CsAsTeSe (P4/mmm)

This crystal was derived from TlBiSSe (P4/mmm; itself made from TlBiSe2 by substitution) by replacing S by Te, then replacing Bi by As, then replacing Tl by Cs.

How was it computed?
We optimised the atoms and lattice with plane-wave PBE in VASP, keeping the symmetry. For comparison we relaxed it with the machine-learned potential PET-OMAD-S.

Computing times, on virtual CPUs of a shared server
Method | k-points | One run
PBE (VASP) | 8×8×6 | 2.2 min on 1 CPU
r2SCAN+D3(BJ) (VASP) | 8×8×6 | 3.7 min on 1 CPU
PET-OMAD-S | n/a | under 1 s on 1 CPU
One run is the wall time to compute the 4-atom cell from scratch, at fixed geometry with those k-points, plus any analysis of its bands, orbitals and charges, which differs between methods.

A machine-learned potential finds that this structure, once disturbed, distorts and gains at least 783 meV per atom. The density of states is a broadened average over interpolated bands, and can be 20% or more from the value at the Fermi level itself. The orbitals' densities at the program's own Fermi level add up to more than the PBE density of states. Two such values in three are over 10% too low, and some by half. The Fermi velocity is from interpolated bands, which at times puts it 10 to 20% too low.

Where are the atoms?
The crystal is tetragonal (P4/mmm). Its primitive cell in POSCAR format:
CsAsTeSe
1.0
4.9611 0 0
0 4.9611 0
0 0 6.015
Te Se Cs As
1 1 1 1
Direct
0.5 0.5 0
0 0 0.5
0 0 0
0.5 0.5 0.5

What is known of its stability?
At 0 K, local-orbital LDA in the program CP2K finds it unstable, with imaginary vibration at the zone centre (down to 177i cm⁻¹). In PBE it is unstable against its elements.

What does the calculation predict?
Property | Method and value
Formation energy (eV/atom) | PBE gives 0.309, PET-OMAD-S gives 0.272
Volume per atom (Å³) | PBE gives 37.01, PET-OMAD-S gives 33.94
Bulk modulus (GPa) | PET-OMAD-S gives 33
Density of states at E_F (states/eV per atom) | PBE gives 1.01
Mean Fermi velocity (10⁵ m/s) | PBE gives 4.6

It has no band gap in PBE, and the states at the Fermi level are mainly Se p, Te p and As p.